Magnetic moments of Sr2Fe2Ni5F18 (P-1)

The starting structure is that of Ba2Ni7F18 (P-1), with the Ni on one of its sites replaced by Fe, and Ba replaced by Sr.

VASP relaxed the atoms and the lattice in PBE+U, with PBE PAW potentials (F, Fe_pv, Ni_pv, Sr_sv), a 520 eV cutoff, Gaussian smearing of 0.05 eV, U = 5.3 eV on Fe d, U = 6.2 eV on Ni d and 4×4×3 k-points along the computed cell's own vectors. r2SCAN was run once at that geometry, with no U, from the same starting spins. The spins are collinear and spin–orbit coupling is left out, so no moment has an orbital part. An atom's moment is the part within a sphere round it, so the atoms' moments needn't add up to the cell's. In a test, such moments on V to Ni lay typically 0.2 to 0.4 μB from measured ordered moments. In a test, a search of spin orders like the one below ended with antiparallel spins for three in four known antiferromagnets, and with parallel ones for seven in eight ferromagnets.

Computing times, on virtual CPUs of a shared server
Method | k-points | Work | Runs | Total CPU time
PBE+U (VASP) | 4×4×3 | 1 cell of 27 atoms, relaxed | 8 | 35 h
r2SCAN (VASP) | 4×4×3 | 1 cell of 27 atoms, fixed geometry | 1 | 4 h
A total includes any relaxation, mostly from another method's geometry, and further runs for band edges, spin states, other properties or references, whose cells and meshes can differ.

The PBE+U formation energy is against the pure elements, each relaxed by the same method but with no U on Fe or Ni. It includes the fitted corrections of Wang et al. (2021) that the Materials Project uses: −0.462 eV for each F, −2.256 eV for each Fe and −2.541 eV for each Ni. In a test on known compounds, such values lay typically 0.05 eV per atom from measured enthalpies, and over 0.18 in one case of ten. It doesn't show whether the crystal is stable against other compounds.

Net spin moment of the 27-atom cell: PBE+U gives 6.00 μB, r2SCAN gives 6.00 μB
Formation energy: PBE+U gives −2.790 eV/atom
Volume: PBE+U gives 12.61 Å³ per atom

In PBE+U the state given has antiparallel spins that don't cancel, and a gap at the computed k-points. Its spins started with sizes of 5 μB on Fe and 3 μB on Ni. The crystal was first relaxed from a start with parallel spins, and two other patterns of signs were then tried at that geometry. The lower lay 6 meV per atom of Fe or Ni below the first state, so it was relaxed in its turn and is the one given. The first had parallel spins, with a net moment of 18.00 μB for this cell. So small a difference leaves the true order open. The relaxation kept the symmetry of the atoms and their starting spins. Any distortions of under 0.02 Å were then averaged out.

The crystal is triclinic, P-1 (No. 2), with a = 6.909 Å, b = 7.299 Å, c = 7.523 Å, α = 94.4°, β = 94.2°, γ = 115.0°. These and the sites are of the conventional cell, and the computed one has 27 atoms.

Element | Site | Position | Spin moment in PBE+U (μB) | Spin moment in r2SCAN (μB)
F | 2i | 0.6905, 0.4957, 0.0245 | 0.06 | 0.09
F | 2i | 0.4881, 0.0570, 0.8106 | 0.00 | 0.02
F | 2i | 0.1308, 0.6193, 0.2951 | 0.00 | 0.00
F | 2i | 0.2943, 0.1707, 0.1259 | 0.02 | 0.02
F | 2i | 0.0836, 0.1247, 0.7557 | −0.02 | −0.04
F | 2i | 0.4877, 0.5374, 0.3263 | 0.04 | 0.07
F | 2i | 0.8861, 0.2363, 0.0714 | 0.00 | 0.00
F | 2i | 0.2970, 0.0211, 0.4498 | −0.05 | −0.07
F | 2i | 0.0557, 0.2768, 0.4243 | 0.00 | 0.00
Fe | 2i | 0.6050, 0.7264, 0.1241 | 3.78 | 3.69
Ni | 2i | 0.1797, 0.3798, 0.1996 | 1.83 | 1.75
Ni | 2i | 0.1988, 0.8800, 0.1860 | −1.83 | −1.75
Ni | 1b | 0, 0, 1/2 | −1.84 | −1.75
Sr | 2i | 0.6805, 0.2959, 0.3741 | 0.00 | 0.00